Relaxed structures: Ga3Al2BAs6

In Ga3Al2BAs6, one Al atom in 4 (site 1 of 2) was replaced by Zn, Ge or Cd. All runs used one cell of 24 atoms, in which the atoms and the lattice relaxed.

Ga3Al2BAs6 (P1), relaxed in r2SCAN:
24
Lattice="0.0003 -7.8188 0.0002 2.2806 -3.9093 -6.4002 7.9046 -1.9552 6.3731" pbc="T T T"
Al 4.563 -7.818 -3.15
Al 4.563 -3.909 -3.15
As 3.358 -9.773 -2.442
As 3.358 -5.864 -2.443
As 6.809 -11.728 -2.188
As 6.809 -7.819 -2.188
B 6.852 -11.729 -0.042
Al 3.458 -9.774 -0.028
Ga 10.124 -9.775 -0.011
B 6.852 -7.82 -0.043
Al 3.457 -5.864 -0.028
Ga 10.124 -5.866 -0.011
As 8.834 -11.73 0.683
As 5.853 -9.773 0.661
As 8.834 -7.82 0.683
As 5.853 -5.864 0.661
As 2.287 -7.819 0.827
As 2.287 -3.91 0.827
Ga 8.986 -7.819 3.109
Ga 8.986 -3.909 3.109
Ga 5.645 -5.864 3.194
Ga 5.645 -1.955 3.194
As 7.912 -9.773 3.985
As 7.912 -5.864 3.985

Ga3Al2BAs6 (P1), relaxed in PBEsol:
24
Lattice="0.0005 -7.7962 0.0006 2.2756 -3.8978 -6.3872 7.8961 -1.95 6.3637" pbc="T T T"
Al 4.561 -7.795 -3.137
Al 4.561 -3.897 -3.137
As 3.343 -9.744 -2.442
As 3.343 -5.846 -2.442
As 6.801 -11.694 -2.167
As 6.8 -7.796 -2.168
B 6.841 -11.696 -0.035
Al 3.462 -9.746 -0.029
Ga 10.113 -9.748 -0.001
B 6.841 -7.798 -0.036
Ga 10.113 -5.85 -0.002
Al 3.462 -5.848 -0.029
As 8.814 -11.697 0.68
As 5.861 -9.745 0.654
As 8.814 -7.799 0.68
As 5.861 -5.847 0.654
As 2.286 -7.797 0.827
As 2.286 -3.899 0.827
Ga 8.969 -7.796 3.1
Ga 8.968 -3.898 3.1
Ga 5.634 -5.847 3.187
Ga 5.634 -1.949 3.186
As 7.899 -9.745 3.983
As 7.899 -5.847 3.983

Ga3Al2BAs6 (started in P1), relaxed in HSE06:
{"group": "Cm", "cell": {"a": 20.338, "b": 3.908, "c": 6.804, "beta": 109.24}, "sites": [["Al", "2a", 0.1694, 0, 0.8291], ["Al", "2a", 0.1696, 0.5, 0.3424], ["As", "2a", 0.1222, 0.5, 0.6253], ["As", "2a", 0.127, 0, 0.1234], ["As", "2a", 0.2964, 0, 0.9309], ["As", "2a", 0.2994, 0.5, 0.494], ["As", "2a", 0.4455, 0, 0.7809], ["As", "2a", 0.4585, 0.5, 0.2902], ["B", "2a", 0.3357, 0, 0.6751], ["Ga", "2a", 0.3332, 0.5, 0.1648], ["Ga", "2a", 0.4959, 0, 0.5023], ["Ga", "2a", 0.4973, 0.5, 0.9916]]}

Zn substituting for Al (site 1 of 2) in Ga3Al2BAs6 (P1), 1 in 4, relaxed in r2SCAN:
24
Lattice="0.0007 -7.7699 -0.0035 2.2709 -3.888 -6.3758 7.9545 -1.9404 6.376" pbc="T T T"
Al 4.565 -7.755 -3.137
Al 4.563 -3.9 -3.134
As 3.355 -9.713 -2.423
As 3.341 -5.83 -2.408
As 6.821 -11.652 -2.172
As 6.82 -7.775 -2.172
B 6.885 -11.674 -0.023
Al 3.454 -9.712 -0.001
Ga 10.204 -9.709 0.038
B 6.878 -7.753 -0.024
Zn 3.524 -5.828 -0.002
Ga 10.195 -5.834 0.034
As 8.868 -11.653 0.696
As 5.871 -9.712 0.665
As 8.854 -7.775 0.692
As 5.876 -5.826 0.655
As 2.282 -7.75 0.818
As 2.289 -3.908 0.822
Ga 9.06 -7.767 3.12
Ga 9.041 -3.885 3.128
Ga 5.688 -5.826 3.167
Ga 5.672 -1.94 3.19
As 7.937 -9.708 3.992
As 7.941 -5.829 4.003

Zn substituting for Al (site 1 of 2) in Ga3Al2BAs6 (P1), 1 in 4, relaxed in PBEsol:
24
Lattice="0.001 -7.7379 -0.0039 2.2643 -3.8724 -6.3609 7.9473 -1.9323 6.3667" pbc="T T T"
Ga 2.249 -7.738 -6.315
Al 4.562 -7.72 -3.126
Al 4.56 -3.887 -3.122
As 3.34 -9.672 -2.42
As 3.324 -5.806 -2.393
As 6.81 -11.603 -2.152
As 6.81 -7.745 -2.152
B 6.873 -11.623 -0.017
Al 3.457 -9.673 0
B 6.866 -7.725 -0.018
Zn 3.535 -5.806 -0.003
Ga 10.184 -5.811 0.046
As 5.878 -5.803 0.647
As 8.847 -11.606 0.693
As 5.877 -9.672 0.657
As 8.836 -7.744 0.691
As 2.286 -7.707 0.814
As 2.296 -3.905 0.819
Ga 9.044 -7.734 3.111
Ga 9.024 -3.869 3.119
Ga 5.678 -5.802 3.157
Ga 5.66 -1.932 3.181
As 7.922 -9.667 3.991
As 7.926 -5.806 4.004

Zn substituting for Al (site 1 of 2) in Ga3Al2BAs6 (P1), 1 in 4, relaxed in HSE06:
24
Lattice="0.0008 -7.7769 -0.0068 2.2842 -3.8943 -6.4032 7.9471 -1.9395 6.3817" pbc="T T T"
Al 4.571 -7.759 -3.162
Al 4.57 -3.908 -3.155
As 3.369 -9.723 -2.438
As 3.351 -5.838 -2.423
As 6.831 -11.664 -2.188
As 6.829 -7.785 -2.187
B 6.885 -11.681 -0.044
Al 3.456 -9.721 -0.013
Ga 10.208 -9.715 0.014
B 6.876 -7.762 -0.044
Zn 3.523 -5.832 -0.011
Ga 10.197 -5.839 0.012
As 5.881 -9.723 0.645
As 5.896 -5.833 0.641
As 8.866 -11.662 0.675
As 8.85 -7.782 0.672
As 2.283 -7.764 0.822
As 2.293 -3.906 0.827
Ga 9.055 -7.773 3.104
Ga 9.04 -3.887 3.114
Ga 5.683 -5.83 3.16
Ga 5.665 -1.941 3.183
As 7.936 -9.717 3.99
As 7.942 -5.834 4.003

Ge substituting for Al (site 1 of 2) in Ga3Al2BAs6 (P1), 1 in 4, relaxed in r2SCAN:
24
Lattice="0.0005 -7.852 0.0084 2.2935 -3.9192 -6.3941 7.9433 -1.9703 6.3711" pbc="T T T"
Al 4.601 -11.762 -3.118
Al 4.608 -7.858 -3.131
As 3.382 -5.883 -2.461
As 3.372 -9.806 -2.443
As 6.857 -11.772 -2.184
As 6.856 -7.849 -2.186
B 6.888 -11.754 -0.04
Al 3.506 -9.822 -0.029
Ga 10.16 -9.804 0.002
B 6.877 -7.871 -0.042
Ge 3.484 -5.906 0.01
Ga 10.138 -5.9 -0.001
As 8.873 -11.772 0.69
As 5.898 -9.816 0.658
As 8.854 -7.857 0.696
As 5.947 -5.888 0.662
As 2.254 -7.919 0.849
As 2.279 -3.886 0.833
Ga 9.017 -7.853 3.126
Ga 9.023 -3.926 3.109
Ga 5.673 -5.891 3.192
Ga 5.675 -1.967 3.182
As 7.947 -9.819 3.997
As 7.948 -5.886 3.989

Ge substituting for Al (site 1 of 2) in Ga3Al2BAs6 (P1), 1 in 4, relaxed in PBEsol:
24
Lattice="0.0039 -7.8131 0.0095 2.2865 -3.8999 -6.3963 7.9141 -1.9649 6.3741" pbc="T T T"
Al 4.599 -11.689 -3.117
Al 4.609 -7.834 -3.127
As 3.374 -5.856 -2.484
As 3.342 -9.758 -2.442
As 6.833 -11.722 -2.156
As 6.838 -7.811 -2.16
B 6.858 -11.709 -0.035
Al 3.516 -9.773 -0.03
Ga 10.124 -9.768 0.006
B 6.856 -7.831 -0.04
Ge 3.492 -5.873 -0.018
Ga 10.112 -5.868 0
As 8.828 -11.724 0.693
As 5.902 -9.769 0.651
As 8.825 -7.817 0.697
As 5.937 -5.865 0.667
As 2.269 -7.859 0.848
As 2.282 -3.881 0.835
Ga 8.98 -7.82 3.121
Ga 8.971 -3.91 3.106
Ga 5.635 -5.868 3.201
Ga 5.633 -1.959 3.174
As 7.907 -9.771 4.004
As 7.91 -5.864 3.997

Ge substituting for Al (site 1 of 2) in Ga3Al2BAs6 (P1), 1 in 4, relaxed in HSE06:
24
Lattice="0.0015 -7.8586 0.0016 2.2984 -3.9284 -6.4066 7.9427 -1.9676 6.3728" pbc="T T T"
Al 4.616 -11.774 -3.136
Al 4.618 -7.873 -3.139
As 3.377 -9.823 -2.457
As 3.391 -5.895 -2.477
As 6.862 -11.785 -2.187
As 6.86 -7.865 -2.185
B 6.88 -11.759 -0.052
Al 3.521 -9.824 -0.039
Ga 10.159 -9.814 -0.011
B 6.867 -7.892 -0.048
Ge 3.495 -5.895 -0.007
Ga 10.142 -5.902 -0.01
As 5.914 -9.825 0.642
As 5.951 -5.9 0.649
As 8.866 -11.782 0.673
As 8.848 -7.863 0.68
As 2.274 -7.906 0.837
As 2.284 -3.886 0.834
Ga 9.016 -7.86 3.113
Ga 9.021 -3.932 3.102
Ga 5.663 -5.895 3.184
Ga 5.67 -1.968 3.184
As 7.949 -9.828 3.991
As 7.944 -5.893 3.984

Cd substituting for Al (site 1 of 2) in Ga3Al2BAs6 (P1), 1 in 4, relaxed in r2SCAN:
24
Lattice="-0.0008 -7.805 -0.0008 2.2951 -3.9029 -6.4002 8.039 -1.9499 6.4018" pbc="T T T"
Al 4.623 -7.805 -3.121
Al 4.624 -3.901 -3.12
As 3.352 -5.853 -2.553
As 3.384 -9.754 -2.424
As 6.908 -11.703 -2.179
As 6.898 -7.806 -2.185
B 6.995 -11.724 -0.019
Al 3.508 -9.754 0
Ga 10.289 -9.74 0.037
B 6.968 -7.79 -0.031
Cd 3.577 -5.86 0.012
Ga 10.251 -5.872 0.023
As 8.98 -11.693 0.705
As 5.938 -9.754 0.672
As 8.929 -7.821 0.682
As 6.057 -5.847 0.691
As 2.21 -7.883 0.861
As 2.237 -3.827 0.868
Ga 9.112 -7.804 3.112
Ga 9.137 -3.901 3.142
Ga 5.78 -5.85 3.205
Ga 5.74 -1.951 3.203
As 8.019 -9.757 4.006
As 8.044 -5.851 4.029

Cd substituting for Al (site 1 of 2) in Ga3Al2BAs6 (P1), 1 in 4, relaxed in PBEsol:
24
Lattice="-0.0004 -7.7709 0.0001 2.287 -3.8852 -6.3805 8.0325 -1.9425 6.391" pbc="T T T"
Al 4.621 -7.77 -3.101
Al 4.623 -3.883 -3.101
As 3.335 -5.826 -2.54
As 3.364 -9.711 -2.419
As 6.899 -11.65 -2.153
As 6.889 -7.773 -2.16
B 6.981 -11.668 -0.009
Al 3.513 -9.711 0.003
B 6.954 -7.76 -0.022
Cd 3.583 -5.838 0.006
Ga 10.239 -5.846 0.04
Ga 10.282 -9.699 0.056
As 8.957 -11.642 0.706
As 5.946 -9.712 0.666
As 8.909 -7.788 0.682
As 6.054 -5.823 0.685
As 2.214 -7.839 0.86
As 2.246 -3.823 0.867
Ga 9.095 -7.77 3.104
Ga 9.118 -3.885 3.134
Ga 5.771 -5.825 3.197
Ga 5.731 -1.943 3.195
As 8.005 -9.714 4.006
As 8.03 -5.826 4.03

Cd substituting for Al (site 1 of 2) in Ga3Al2BAs6 (P1), 1 in 4, relaxed in HSE06:
24
Lattice="-0.0031 -7.8016 -0.0104 2.3052 -3.9084 -6.4218 8.0436 -1.9388 6.4041" pbc="T T T"
Al 4.636 -7.8 -3.142
Al 4.64 -3.9 -3.13
As 3.36 -5.854 -2.569
As 3.392 -9.75 -2.447
As 6.921 -11.697 -2.197
As 6.91 -7.803 -2.2
B 6.97 -7.789 -0.05
B 6.998 -11.712 -0.042
Al 3.519 -9.749 -0.022
Ga 10.301 -9.732 0.013
Cd 3.582 -5.856 -0.001
Ga 10.259 -5.866 0.004
As 5.953 -9.748 0.647
As 8.981 -11.684 0.68
As 8.93 -7.815 0.661
As 6.07 -5.843 0.671
As 2.209 -7.886 0.857
As 2.241 -3.821 0.868
Ga 9.118 -7.794 3.095
Ga 9.145 -3.893 3.13
Ga 5.782 -5.84 3.195
Ga 5.743 -1.944 3.199
As 8.024 -9.747 3.995
As 8.051 -5.842 4.023
